Relaxed structures: BaPdCuSb2

Films of BaPdCuSb2 with (100) faces were cut to different thicknesses. Each has the bulk's composition, and bare surfaces. Indices refer to the conventional cell of the ordered crystal (P4/nmm). The in-plane lattice was held at the bulk's, and all atoms relaxed.

BaPdCuSb2 (P4/nmm), relaxed in PBEsol:
{"group": "P4/nmm", "origin": 2, "cell": {"a": 4.661, "c": 10.72}, "sites": [["Ba", "2c", 0.25, 0.25, 0.7596], ["Cu", "2a", 0.25, 0.75, 0], ["Pd", "2c", 0.25, 0.25, 0.3744], ["Sb", "2b", 0.25, 0.75, 0.5], ["Sb", "2c", 0.25, 0.25, 0.1228]]}

BaPdCuSb2 (P4/nmm), relaxed in r2SCAN+SOC:
{"group": "P4/nmm", "origin": 2, "cell": {"a": 4.714, "c": 10.873}, "sites": [["Ba", "2c", 0.25, 0.25, 0.7591], ["Cu", "2a", 0.25, 0.75, 0], ["Pd", "2c", 0.25, 0.25, 0.3763], ["Sb", "2b", 0.25, 0.75, 0.5], ["Sb", "2c", 0.25, 0.25, 0.1233]]}

The (100) surface of BaPdCuSb2 (P4/nmm), 4.7 Å film, relaxed in r2SCAN:
10
Lattice="4.7131 0 0 0 10.8783 0 0 0 15.3305" pbc="T T F"
Sb 2.357 5.248 6.329
Sb 0 1.466 6.445
Ba 0 8.04 6.412
Pd 0 4.133 6.775
Cu 2.357 0.282 7.039
Cu 0 10.597 8.292
Pd 2.357 6.745 8.555
Ba 2.357 2.838 8.919
Sb 2.357 9.412 8.885
Sb 0 5.631 9.001

The (100) surface of BaPdCuSb2 (P4/nmm), 4.7 Å film, relaxed in PBEsol:
10
Lattice="4.6616 0 0 0 10.7198 0 0 0 15.3305" pbc="T T F"
Sb 2.331 5.188 6.306
Sb 0 1.462 6.442
Ba 0 7.91 6.432
Pd 0 4.086 6.778
Cu 2.331 0.28 7.044
Cu 0 10.44 8.287
Pd 2.331 6.634 8.553
Ba 2.331 2.81 8.898
Sb 2.331 9.257 8.888
Sb 0 5.531 9.025

The (100) surface of BaPdCuSb2 (P4/nmm), 4.7 Å film, relaxed in r2SCAN+SOC:
10
Lattice="4.7139 0 0 0 10.8738 0 0 0 15.3305" pbc="T T F"
Sb 2.357 5.246 6.328
Sb 0 1.465 6.441
Ba 0 8.036 6.415
Pd 0 4.131 6.774
Cu 2.357 0.28 7.04
Cu 0 10.594 8.291
Pd 2.357 6.743 8.557
Ba 2.357 2.837 8.915
Sb 2.357 9.409 8.889
Sb 0 5.628 9.002

The (100) surface of BaPdCuSb2 (P4/nmm), 7.0 Å film, relaxed in r2SCAN:
15
Lattice="4.7131 0 0 0 10.8783 0 0 0 17.6611" pbc="T T F"
Sb 2.357 5.413 6.276
Sb 0 1.287 6.44
Ba 0 8.209 6.448
Pd 0 4.09 6.596
Cu 2.357 0.201 6.909
Cu 0 0.048 8.831
Ba 2.357 2.733 8.831
Sb 0 5.47 8.831
Pd 2.357 6.618 8.831
Sb 2.357 9.354 8.831
Cu 2.357 0.201 10.752
Pd 0 4.09 11.065
Sb 0 1.287 11.221
Ba 0 8.209 11.213
Sb 2.357 5.413 11.385

The (100) surface of BaPdCuSb2 (P4/nmm), 7.0 Å film, relaxed in PBEsol:
15
Lattice="4.6616 0 0 0 10.7198 0 0 0 17.6611" pbc="T T F"
Sb 2.331 5.337 6.312
Sb 0 1.286 6.458
Ba 0 8.089 6.489
Pd 0 4.012 6.596
Cu 2.331 0.194 6.897
Cu 0 0.042 8.831
Ba 2.331 2.685 8.831
Sb 0 5.372 8.831
Pd 2.331 6.547 8.831
Sb 2.331 9.23 8.831
Cu 2.331 0.194 10.764
Pd 0 4.012 11.065
Sb 0 1.286 11.203
Ba 0 8.089 11.172
Sb 2.331 5.337 11.349

The (100) surface of BaPdCuSb2 (P4/nmm), 7.0 Å film, relaxed in r2SCAN+SOC:
15
Lattice="4.7139 0 0 0 10.8738 0 0 0 17.6611" pbc="T T F"
Sb 2.357 5.41 6.275
Sb 0 1.287 6.442
Ba 0 8.203 6.451
Pd 0 4.09 6.595
Cu 2.357 0.202 6.911
Cu 0 0.047 8.831
Ba 2.357 2.736 8.831
Sb 0 5.468 8.831
Pd 2.357 6.616 8.831
Sb 2.357 9.349 8.831
Cu 2.357 0.202 10.75
Pd 0 4.09 11.066
Sb 0 1.287 11.219
Ba 0 8.203 11.21
Sb 2.357 5.41 11.386

The (100) surface of BaPdCuSb2 (P4/nmm), 9.3 Å film, relaxed in r2SCAN:
20
Lattice="4.7131 0 0 0 10.8783 0 0 0 19.9916" pbc="T T F"
Sb 0 1.269 6.394
Sb 2.357 5.376 6.351
Ba 0 8.28 6.505
Pd 0 4.036 6.569
Cu 2.357 0.183 6.894
Cu 0 0.033 8.735
Sb 0 5.477 8.745
Ba 2.357 2.691 8.797
Pd 2.357 6.718 8.768
Sb 2.357 9.471 8.904
Sb 0 1.407 11.087
Pd 0 4.16 11.224
Sb 2.357 5.401 11.247
Ba 0 8.188 11.195
Cu 2.357 10.845 11.256
Cu 0 10.695 13.097
Pd 2.357 6.842 13.423
Ba 2.357 2.598 13.486
Sb 0 5.503 13.641
Sb 2.357 9.609 13.598

The (100) surface of BaPdCuSb2 (P4/nmm), 9.3 Å film, relaxed in PBEsol:
20
Lattice="4.6616 0 0 0 10.7198 0 0 0 19.9916" pbc="T T F"
Sb 0 1.274 6.405
Sb 2.331 5.304 6.382
Pd 0 3.974 6.6
Ba 0 8.156 6.561
Cu 2.331 0.177 6.922
Cu 0 0.026 8.717
Ba 2.331 2.65 8.803
Sb 0 5.394 8.779
Pd 2.331 6.649 8.779
Sb 2.331 9.346 8.949
Sb 0 1.373 11.043
Pd 0 4.071 11.212
Sb 2.331 5.326 11.213
Ba 0 8.07 11.189
Cu 2.331 10.693 11.275
Cu 0 10.543 13.07
Ba 2.331 2.564 13.43
Pd 2.331 6.746 13.392
Sb 0 5.416 13.609
Sb 2.331 9.446 13.587

The (100) surface of BaPdCuSb2 (P4/nmm), 9.3 Å film, relaxed in r2SCAN+SOC:
20
Lattice="4.7139 0 0 0 10.8738 0 0 0 19.9916" pbc="T T F"
Sb 2.357 5.374 6.345
Sb 0 1.269 6.393
Ba 0 8.274 6.509
Pd 0 4.036 6.567
Cu 2.357 0.183 6.898
Cu 0 0.033 8.734
Sb 0 5.473 8.746
Ba 2.357 2.692 8.795
Pd 2.357 6.714 8.767
Sb 2.357 9.466 8.908
Sb 0 1.408 11.084
Pd 0 4.16 11.225
Sb 2.357 5.401 11.246
Ba 0 8.181 11.197
Cu 2.357 10.841 11.258
Cu 0 10.69 13.093
Pd 2.357 6.838 13.425
Ba 2.357 2.6 13.483
Sb 0 5.5 13.646
Sb 2.357 9.604 13.598
